Tetragonal Sr4Rh4PbSi3 from first principles

This crystal was built from CaRhSi (P4/nmm) by replacing Ca by Y, then replacing 25% of the Si by Pb in an ordered pattern, then replacing Y by Sr.

How was it computed?
r2SCAN: meta-GGA DFT (our DFT code), gave the structure
PBEsol: plane-wave DFT (our DFT code), relaxed for itself
PET-MAD-S 1.6: machine-learned potential, relaxed for itself

Computing times, on virtual CPUs of a shared AMD EPYC server
Method | k-points | One run
r2SCAN (our DFT code) | 6×6×6 | 2.4 min on 1 CPU
PBEsol (our DFT code) | 6×6×6 | 80 s on 1 CPU
r2SCAN+SOC (our DFT code) | 6×6×6 | 2.3 min on 4 CPUs
OFR2 (VASP) | 6×6×6 | not given
PET-MAD-S 1.6 | n/a | under 1 s on 1 CPU
One run is the wall time to compute the 12-atom cell from scratch, at fixed geometry with those k-points, plus any analysis of its bands, orbitals and charges, which differs between methods.

The density of states is a broadened average over interpolated bands, and can be 20% or more from the value at the Fermi level itself.

What does the calculation predict?
Formation energy (eV/atom): r2SCAN gives −0.729, PBEsol gives −0.677, PET-MAD-S 1.6 gives −0.734
Volume per atom (Å³): r2SCAN gives 25.62, PBEsol gives 23.84, PET-MAD-S 1.6 gives 23.93
Bulk modulus (GPa): PBEsol gives 34, PET-MAD-S 1.6 gives 45
Density of states within 0.4 eV of E_F (states/eV per atom): r2SCAN gives 0.51, PBEsol gives 0.55
Shear modulus (GPa): PBEsol gives 27, PET-MAD-S 1.6 gives 33

It has no band gap in r2SCAN.

What is known of its stability?
At 0 K, r2SCAN finds no imaginary vibration at the zone centre.

Where are the atoms?
The crystal is tetragonal (I4mm). Its primitive cell in POSCAR format:
Sr4Rh4PbSi3
1.0
-4.1821 4.1821 0
-4.1821 -4.1821 0
4.1821 0 8.7906
Pb Si Sr Rh
1 3 4 4
Direct
0.1601 0.1601 0.8203
0.6877 0.6877 0.8755
0.3195 0.8195 0.1391
0.8195 0.3195 0.1391
0.9021 0.9021 0.3043
0.401 0.401 0.302
0.5943 0.0943 0.6886
0.0943 0.5943 0.6886
0.0008 0.0008 0.0107
0.5098 0.5098 0.0107
0.0008 0.5098 0.0107
0.5098 0.0008 0.0107